Relaxed structures: SrS3

In SrS3, every Sr atom was replaced by Ca or Ba. Each began in the structure of SrS3, and the atoms and the lattice relaxed within its symmetry.

SrS3 (Aea2), relaxed in PBEsol+D3(BJ) (GPAW):
{"group": "Aea2", "cell": {"a": 6.587, "b": 8.019, "c": 6.902}, "sites": [["S", "4a", 0, 0, 0.4615], ["S", "8b", 0.1401, 0.1717, 0.6437], ["Sr", "4a", 0, 0, 0.9991]]}

SrS3 (Aea2), relaxed in vdW-DF3-opt2 (Quantum ESPRESSO):
{"group": "Aea2", "cell": {"a": 6.788, "b": 8.08, "c": 7.086}, "sites": [["S", "4a", 0, 0, 0.4629], ["S", "8b", 0.1414, 0.1693, 0.6432], ["Sr", "4a", 0, 0, 0.9987]]}

SrS3 (Aea2), relaxed in r2SCAN+D3(BJ) (our DFT code):
{"group": "Aea2", "cell": {"a": 6.832, "b": 8.107, "c": 7.085}, "sites": [["S", "4a", 0, 0, 0.4646], ["S", "8b", 0.1396, 0.1671, 0.6413], ["Sr", "4a", 0, 0, 0.0009]]}

SrS3 (Aea2), relaxed in PBEsol+D3 (SIESTA):
{"group": "Aea2", "cell": {"a": 6.712, "b": 8.052, "c": 6.988}, "sites": [["S", "4a", 0, 0, 0.4612], ["S", "8b", 0.1422, 0.1711, 0.6437], ["Sr", "4a", 0, 0, 0.9993]]}

CaS3 (Aea2), relaxed in r2SCAN (our DFT code):
{"group": "Aea2", "cell": {"a": 6.722, "b": 7.79, "c": 6.843}, "sites": [["Ca", "4a", 0, 0, 0.0029], ["S", "4a", 0, 0, 0.4584], ["S", "8b", 0.1463, 0.1687, 0.6433]]}

CaS3 (Aea2), relaxed in PBEsol+D3(BJ) (GPAW):
{"group": "Aea2", "cell": {"a": 6.391, "b": 7.683, "c": 6.602}, "sites": [["Ca", "4a", 0, 0, 0.9996], ["S", "4a", 0, 0, 0.454], ["S", "8b", 0.1466, 0.1749, 0.6472]]}

CaS3 (Aea2), relaxed in vdW-DF3-opt2 (Quantum ESPRESSO):
{"group": "Aea2", "cell": {"a": 6.592, "b": 7.746, "c": 6.776}, "sites": [["Ca", "4a", 0, 0, 0.0002], ["S", "4a", 0, 0, 0.4555], ["S", "8b", 0.1474, 0.1724, 0.6462]]}

CaS3 (Aea2), relaxed in r2SCAN+D3(BJ) (our DFT code):
{"group": "Aea2", "cell": {"a": 6.633, "b": 7.765, "c": 6.771}, "sites": [["Ca", "4a", 0, 0, 0.0024], ["S", "4a", 0, 0, 0.4574], ["S", "8b", 0.1459, 0.1702, 0.6441]]}

CaS3 (Aea2), relaxed in PBEsol+D3 (SIESTA):
{"group": "Aea2", "cell": {"a": 6.497, "b": 7.722, "c": 6.687}, "sites": [["Ca", "4a", 0, 0, 0.9996], ["S", "4a", 0, 0, 0.4539], ["S", "8b", 0.148, 0.1745, 0.6472]]}

BaS3 (Aea2), relaxed in r2SCAN (our DFT code):
{"group": "Aea2", "cell": {"a": 7.044, "b": 8.63, "c": 7.531}, "sites": [["Ba", "4a", 0, 0, 0.0011], ["S", "4a", 0, 0, 0.4731], ["S", "8b", 0.1292, 0.1626, 0.6369]]}

BaS3 (Aea2), relaxed in PBEsol+D3(BJ) (GPAW):
{"group": "Aea2", "cell": {"a": 6.731, "b": 8.532, "c": 7.226}, "sites": [["Ba", "4a", 0, 0, 0.0017], ["S", "4a", 0, 0, 0.4684], ["S", "8b", 0.1277, 0.1683, 0.639]]}

BaS3 (Aea2), relaxed in vdW-DF3-opt2 (Quantum ESPRESSO):
{"group": "Aea2", "cell": {"a": 6.93, "b": 8.6, "c": 7.426}, "sites": [["Ba", "4a", 0, 0, 0.0004], ["S", "4a", 0, 0, 0.47], ["S", "8b", 0.1296, 0.1661, 0.6388]]}

CaS3 (Aea2), held on the lattice of SrS3, relaxed in r2SCAN (our DFT code):
{"group": "Aea2", "cell": {"a": 6.92, "b": 8.126, "c": 7.163}, "sites": [["Ca", "4a", 0, 0, 0.0047], ["S", "4a", 0, 0, 0.464], ["S", "8b", 0.1465, 0.1617, 0.6397]]}

CaS3 (Aea2), held on the lattice of SrS3, relaxed in PBEsol (our DFT code):
{"group": "Aea2", "cell": {"a": 6.743, "b": 8.057, "c": 7.048}, "sites": [["Ca", "4a", 0, 0, 0.0024], ["S", "4a", 0, 0, 0.4618], ["S", "8b", 0.1471, 0.1647, 0.6419]]}

CaS3 (Aea2), held on the lattice of SrS3, relaxed in PBEsol+D3(BJ) (GPAW):
{"group": "Aea2", "cell": {"a": 6.587, "b": 8.019, "c": 6.903}, "sites": [["Ca", "4a", 0, 0, 0.0017], ["S", "4a", 0, 0, 0.4594], ["S", "8b", 0.1458, 0.168, 0.6435]]}

CaS3 (Aea2), held on the lattice of SrS3, relaxed in vdW-DF3-opt2 (Quantum ESPRESSO):
{"group": "Aea2", "cell": {"a": 6.787, "b": 8.081, "c": 7.086}, "sites": [["Ca", "4a", 0, 0, 0.0018], ["S", "4a", 0, 0, 0.4611], ["S", "8b", 0.147, 0.1657, 0.6425]]}

CaS3 (Aea2), held on the lattice of SrS3, relaxed in HSE06 (our DFT code):
{"group": "Aea2", "cell": {"a": 6.988, "b": 8.076, "c": 7.215}, "sites": [["Ca", "4a", 0, 0, 0.0055], ["S", "4a", 0, 0, 0.4649], ["S", "8b", 0.1471, 0.1596, 0.6388]]}

CaS3 (Aea2), held on the lattice of SrS3, relaxed in PBEsol+D3 (SIESTA):
{"group": "Aea2", "cell": {"a": 6.711, "b": 8.052, "c": 6.989}, "sites": [["Ca", "4a", 0, 0, 0.0016], ["S", "4a", 0, 0, 0.4595], ["S", "8b", 0.148, 0.1676, 0.6434]]}
